Sc2Cl3Br3 (Pm)

Sc2Cl3Br3 was derived from La2Cl3Br3 (Pm; itself made from LaBr3 by substitution) by replacing La by Sc.

How was it computed?
The geometry is from PBEsol (VASP, 500 eV cutoff) under symmetry constraints. Single-point runs followed with the hybrid HSE06 (VASP). Values from the machine-learned potential PET-MAD-S 1.6 follow a separate relaxation.

Computing times, on virtual CPUs of a shared server
Method | k-points | One run
PBEsol (VASP) | 4×6×4 | 2.9 min on 2 CPUs
HSE06 (VASP) | 2×3×2 | 5.4 min on 2 CPUs
PET-MAD-S 1.6 | n/a | under 1 s on 1 CPU
One run is the wall time to compute the 8-atom cell from scratch, at fixed geometry with those k-points, plus any analysis of its bands, orbitals and charges, which differs between methods.

The cell's proportions changed by 54% as it relaxed. A machine-learned potential finds that this structure, once disturbed, distorts and gains at least 30 meV per atom. The formation energy's elemental references include the Br2 molecule.

Where are the atoms?
The crystal is monoclinic (Pm). Its primitive cell in extended XYZ format, in Å:
8
Lattice="0 4.9055 7.4747 -3.4112 0 0 0 -9.2353 0.158" pbc="T T T"
Cl -1.706 2.07 5.342
Cl -1.706 -0.974 6.475
Cl 0 -6.412 2.263
Br 0 -3.269 1.079
Br 0 -3.896 4.487
Br -1.706 -0.467 3.192
Sc 0 0.246 5.094
Sc -1.706 -4.617 2.599

What does the calculation predict?
Property | Method and value
Band gap (eV) | PBEsol gives 2.33, HSE06 gives 3.72
Formation energy (eV/atom) | PBEsol gives −1.967, PET-MAD-S 1.6 gives −2.190
Volume per atom (Å³) | PBEsol gives 29.77, PET-MAD-S 1.6 gives 30.75
Bulk modulus (GPa) | PET-MAD-S 1.6 gives 12

In PBEsol the gap is nearly direct; the valence edge is mainly Br p; the conduction edge is mainly Sc d.

What is known of its stability?
At 0 K, PET-MAD-S 1.6 finds no imaginary vibration in a supercell of 32 atoms.